TiGe2C3 (P63mc)

This crystal was derived from TiSi2C3 (P63mc; itself made from SiC by substitution) by replacing Si by Ge.

We optimised the atoms and lattice with plane-wave r2SCAN in our DFT code, keeping the symmetry. We then ran the hybrid HSE06 (our DFT code) on the result.

Computing times, on virtual CPUs of a shared AMD EPYC server
Method | k-points | One run
r2SCAN (our DFT code) | 9×9×2 | 30 s on 1 CPU
GLLB-SC (GPAW) | 9×9×2 | not given
TASK (GPAW) | 9×9×2 | not given
HSE06 (our DFT code) | 5×5×1 | 49 s on 1 CPU
DD-r2SCANH (our DFT code) | 5×5×1 | 48 s on 1 CPU
PBEsol+DMFT (w2dynamics) | 14×14×2 | not given
One run is the wall time to compute the 12-atom cell from scratch, at fixed geometry with those k-points, plus any analysis of its bands, orbitals and charges, which differs between methods. One run of DD-r2SCANH (our DFT code) leaves out the run for its permittivity. DMFT's k-points and times are for primitive cells, which can have fewer atoms, and one run covers its bands and all the iterations of its loop.

The formation energy's elemental references include diamond-cubic C. For the thermal conductivity, force constants were fitted to randomly displaced supercells, with k-meshes of their own, for the phonons' Boltzmann equation with three-phonon, four-phonon and isotope scattering. The crystal is perfect, ordered and at its 0 K volume, and conduction and scattering by electrons are left out. With r2SCAN or PBEsol, half of about 90 measured crystals came within a fifth and nine in ten within a factor of 2, not counting the softest and most anharmonic, for which no value is given. A learned potential lacks long-range dipole forces, and is typically 10 to 25% from DFT.

data_TiGe2C3
_symmetry_space_group_name_H-M 'P63mc'
_symmetry_Int_Tables_number 186
_cell_length_a 3.257
_cell_length_b 3.257
_cell_length_c 16.145
_cell_angle_alpha 90
_cell_angle_beta 90
_cell_angle_gamma 120
loop_
_atom_site_label
_atom_site_fract_x
_atom_site_fract_y
_atom_site_fract_z
C1 0 0 0.3745
C2 0.6667 0.3333 0.2112
C3 0.3333 0.6667 0.0383
Ge1 0.6667 0.3333 0.3339
Ge2 0 0 0.4988
Ti1 0.3333 0.6667 0.1664

Property | Method and value
Band gap (eV) | r2SCAN gives 1.20, HSE06 gives 1.62
Formation energy (eV/atom) | r2SCAN gives 0.151
Volume per atom (Å³) | r2SCAN gives 12.36
Mean lattice thermal conductivity at 300 K (W/(m K)) | r2SCAN gives 103

In r2SCAN the gap is indirect; the valence edge is mainly C p; the conduction edge is mainly Ti d. Dynamical mean-field theory (PBEsol+DMFT in w2dynamics; U = 3.7 eV and J = 0.57 eV on Ti d) describes the paramagnet at 600 K. Such results depend on U and J, and a gap is typically 0.6 eV off. The paramagnet is an insulator, whose states are 18% Ti d just below the gap and 69% just above. It has a gap of about 1.1 eV and no large unscreened d moment.

At 0 K, r2SCAN finds no imaginary vibration at the zone centre. In r2SCAN it is unstable against its elements.